Relaxed structures: ScTaO4

A uniaxial stress strained ScTaO4 along [001]. Positive strain is tensile. The atoms and the rest of the lattice relaxed, so that the only stress is the imposed one.

ScTaO4 (P2/c), -1.5% uniaxial strain along [001], relaxed in r2SCAN (VASP):
{"group": "P2/c", "cell": {"a": 4.849, "b": 5.717, "c": 5.048, "beta": 91.22}, "sites": [["O", "4g", 0.2175, 0.1048, 0.9341], ["O", "4g", 0.2635, 0.3857, 0.4057], ["Sc", "2f", 0.5, 0.3207, 0.75], ["Ta", "2e", 0, 0.1802, 0.25]]}

ScTaO4 (P2/c), -1.5% uniaxial strain along [001], relaxed in PBE (VASP):
{"group": "P2/c", "cell": {"a": 4.871, "b": 5.773, "c": 5.079, "beta": 91.18}, "sites": [["O", "4g", 0.2171, 0.1065, 0.9327], ["O", "4g", 0.2642, 0.3837, 0.4053], ["Sc", "2f", 0.5, 0.3218, 0.75], ["Ta", "2e", 0, 0.1789, 0.25]]}

ScTaO4 (P2/c), +1.5% uniaxial strain along [001], relaxed in r2SCAN (VASP):
{"group": "P2/c", "cell": {"a": 4.783, "b": 5.691, "c": 5.202, "beta": 91.63}, "sites": [["O", "4g", 0.2173, 0.1086, 0.9364], ["O", "4g", 0.2648, 0.3825, 0.4047], ["Sc", "2f", 0.5, 0.3262, 0.75], ["Ta", "2e", 0, 0.1741, 0.25]]}

ScTaO4 (P2/c), +1.5% uniaxial strain along [001], relaxed in PBE (VASP):
{"group": "P2/c", "cell": {"a": 4.808, "b": 5.742, "c": 5.234, "beta": 91.58}, "sites": [["O", "4g", 0.2167, 0.1103, 0.9351], ["O", "4g", 0.2656, 0.3807, 0.4043], ["Sc", "2f", 0.5, 0.3274, 0.75], ["Ta", "2e", 0, 0.1729, 0.25]]}

ScTaO4 (P2/c), +3% uniaxial strain along [001], relaxed in r2SCAN (VASP):
{"group": "P2/c", "cell": {"a": 4.751, "b": 5.68, "c": 5.279, "beta": 91.82}, "sites": [["O", "4g", 0.217, 0.1106, 0.9373], ["O", "4g", 0.2656, 0.3808, 0.4041], ["Sc", "2f", 0.5, 0.329, 0.75], ["Ta", "2e", 0, 0.171, 0.25]]}

ScTaO4 (P2/c), +3% uniaxial strain along [001], relaxed in PBE (VASP):
{"group": "P2/c", "cell": {"a": 4.778, "b": 5.728, "c": 5.311, "beta": 91.77}, "sites": [["O", "4g", 0.2163, 0.1123, 0.9361], ["O", "4g", 0.2663, 0.3791, 0.4036], ["Sc", "2f", 0.5, 0.3303, 0.75], ["Ta", "2e", 0, 0.1699, 0.25]]}

ScTaO4 (P2/c), +3% uniaxial strain along [001], other dimensions held, relaxed in r2SCAN (VASP):
{"group": "P2/c", "cell": {"a": 4.816, "b": 5.703, "c": 5.279, "beta": 91.47}, "sites": [["O", "4g", 0.2146, 0.1112, 0.936], ["O", "4g", 0.2657, 0.3791, 0.4032], ["Sc", "2f", 0.5, 0.3288, 0.75], ["Ta", "2e", 0, 0.172, 0.25]]}

ScTaO4 (P2/c), +3% uniaxial strain along [001], other dimensions held, relaxed in PBE (VASP):
{"group": "P2/c", "cell": {"a": 4.84, "b": 5.757, "c": 5.311, "beta": 91.42}, "sites": [["O", "4g", 0.2141, 0.1129, 0.9348], ["O", "4g", 0.2664, 0.3773, 0.4028], ["Sc", "2f", 0.5, 0.33, 0.75], ["Ta", "2e", 0, 0.1707, 0.25]]}
